Relaxed structures: HgAl2Se4

The amount of Sn in strained HgAl2Se4 was varied, by putting it in place of one Al atom (site 2 of 2) in cells of 35 and 14 atoms. In each cell the atoms and the lattice normal to the strained plane relaxed.

HgAl2Se4 (C2), under +3% of biaxial strain in the (110) plane, relaxed in PBEsol (VASP):
{"group": "C2", "cell": {"a": 7.969, "b": 11.106, "c": 5.764, "beta": 133.55}, "sites": [["Al", "2a", 0, 0.5007, 0], ["Al", "2b", 0, 0.7512, 0.5], ["Hg", "2a", 0, 0.0049, 0], ["Se", "4c", 0.2313, 0.3609, 0.999], ["Se", "4c", 0.2363, 0.6358, 0.4585]]}

HgAl2Se4 (C2), under +3% of biaxial strain in the (110) plane, relaxed in AM05 (Quantum ESPRESSO):
{"group": "C2", "cell": {"a": 8.067, "b": 11.106, "c": 5.802, "beta": 133.94}, "sites": [["Al", "2a", 0, 0.5007, 0], ["Al", "2b", 0, 0.7508, 0.5], ["Hg", "2a", 0, 0.0033, 0], ["Se", "4c", 0.2325, 0.3625, 0.0026], ["Se", "4c", 0.2332, 0.6351, 0.4592]]}

HgAl2Se4 (C2), under +3% of biaxial strain in the (110) plane, relaxed in r2SCAN+rVV10 (VASP):
{"group": "C2", "cell": {"a": 8.004, "b": 11.106, "c": 5.773, "beta": 133.64}, "sites": [["Al", "2a", 0, 0.5001, 0], ["Al", "2b", 0, 0.7511, 0.5], ["Hg", "2a", 0, 0.0053, 0], ["Se", "4c", 0.2311, 0.6351, 0.4548], ["Se", "4c", 0.2323, 0.3617, 0.0037]]}

HgAl2Se4 (C2), under +3% of biaxial strain in the (110) plane, relaxed in PBE (SIESTA):
{"group": "C2", "cell": {"a": 8.252, "b": 11.106, "c": 5.87, "beta": 134.62}, "sites": [["Al", "2a", 0, 0.5, 0], ["Al", "2b", 0, 0.7503, 0.5], ["Hg", "2a", 0, 0.0015, 0], ["Se", "4c", 0.2268, 0.3611, 0.9948], ["Se", "4c", 0.2329, 0.638, 0.4572]]}

Sn substituting for Al (site 2 of 2) in HgAl2Se4 (C2), under +3% of biaxial strain in the (110) plane, 10% Sn, spin-polarized, relaxed in PBEsol (VASP):
{"group": "C2", "cell": {"a": 18.122, "b": 11.106, "c": 12.755, "beta": 133.42}, "sites": [["Al", "2b", 0, 0.2509, 0.5], ["Al", "4c", 0.103, 0.998, 0.8028], ["Al", "4c", 0.1061, 0.7568, 0.3096], ["Al", "4c", 0.1997, 0.5018, 0.5971], ["Al", "4c", 0.2032, 0.2448, 0.0998], ["Hg", "2a", 0, 0.0029, 0], ["Hg", "4c", 0.0974, 0.4989, 0.7953], ["Hg", "4c", 0.1947, 0.0097, 0.5956], ["Se", "4c", 0.0334, 0.1364, 0.3749], ["Se", "4c", 0.0464, 0.3424, 0.8962], ["Se", "4c", 0.0503, 0.8611, 0.888], ["Se", "4c", 0.0615, 0.6367, 0.4178], ["Se", "4c", 0.1469, 0.8601, 0.7075], ["Se", "4c", 0.154, 0.3615, 0.6892], ["Se", "4c", 0.1559, 0.6564, 0.1988], ["Se", "4c", 0.1617, 0.1344, 0.2174], ["Se", "4c", 0.2419, 0.3669, 0.4964], ["Se", "4c", 0.2442, 0.1301, 0.9845], ["Sn", "2a", 0, 0.5045, 0]]}

Sn substituting for Al (site 2 of 2) in HgAl2Se4 (C2), under +3% of biaxial strain in the (110) plane, 25% Sn, relaxed in PBEsol (VASP):
14
Lattice="6.949 -0.0002 -0.005 1.9254 -6.6769 0.005 0.0064 0.0085 -8.1612" pbc="T T T"
Se 7.077 -2.659 -8.132
Se 3.014 -2.426 -6.09
Se 7.608 -5.802 -5.965
Al 3.435 -0.066 -6.044
Se 6.981 -2.421 -4.155
Al 8.868 -6.665 -4.081
Hg 4.484 -3.367 -4.081
Se 4.267 -6.029 -4.006
Se 7.689 -5.694 -2.196
Al 1.021 -3.273 -2.117
Se 3.173 -2.216 -2.071
Se 4.523 -6.055 -0.029
Sn 4.457 -3.353 0
Hg 0.001 -0.001 0

Sn substituting for Al (site 2 of 2) in HgAl2Se4 (C2), under +3% of biaxial strain in the (110) plane, 25% Sn, relaxed in AM05 (Quantum ESPRESSO):
14
Lattice="6.949 -0.0002 -0.0066 1.9254 -6.6769 0.0066 0.0082 0.0109 -8.2879" pbc="T T T"
Se 4.523 -6.035 -8.271
Se 3.041 -2.419 -6.184
Se 7.621 -5.826 -6.053
Al 3.437 -0.058 -6.131
Se 6.973 -2.42 -4.192
Al 8.87 -6.665 -4.144
Se 4.265 -6.019 -4.096
Hg 4.468 -3.353 -4.144
Se 7.718 -5.698 -2.235
Al 1.016 -3.275 -2.157
Se 3.175 -2.241 -2.104
Hg 8.867 -6.672 0
Sn 4.448 -3.347 0
Se 7.06 -2.663 -0.017

Sn substituting for Al (site 2 of 2) in HgAl2Se4 (C2), under +3% of biaxial strain in the (110) plane, 25% Sn, relaxed in r2SCAN+rVV10 (VASP):
14
Lattice="6.949 -0.0002 -0.0051 1.9254 -6.6769 0.0051 0.0066 0.0087 -8.2185" pbc="T T T"
Se 7.075 -2.659 -8.218
Se 3.048 -2.424 -6.136
Al 3.428 -0.071 -6.085
Se 7.594 -5.816 -5.991
Se 6.983 -2.397 -4.152
Al 8.855 -6.655 -4.109
Se 4.245 -6.037 -4.067
Hg 4.5 -3.379 -4.109
Se 7.699 -5.677 -2.228
Al 1.024 -3.266 -2.133
Se 3.181 -2.248 -2.082
Hg 8.856 -6.664 0
Se 4.522 -6.053 0
Sn 4.463 -3.358 0

Sn substituting for Al (site 2 of 2) in HgAl2Se4 (C2), under +3% of biaxial strain in the (110) plane, 25% Sn, relaxed in PBE (SIESTA):
14
Lattice="6.949 -0.0002 -0.0028 1.9254 -6.6769 0.0028 0.0032 0.0042 -8.5637" pbc="T T T"
Se 4.578 -6.061 -8.525
Se 2.98 -2.428 -6.376
Al 3.436 -0.049 -6.314
Se 7.646 -5.814 -6.239
Al 8.87 -6.671 -4.282
Hg 4.416 -3.319 -4.282
Se 6.982 -2.446 -4.331
Se 4.287 -6.027 -4.233
Se 7.708 -5.732 -2.325
Al 1.003 -3.284 -2.249
Se 3.162 -2.187 -2.188
Hg 8.868 -6.672 0
Sn 4.418 -3.324 0
Se 7.095 -2.715 -0.039
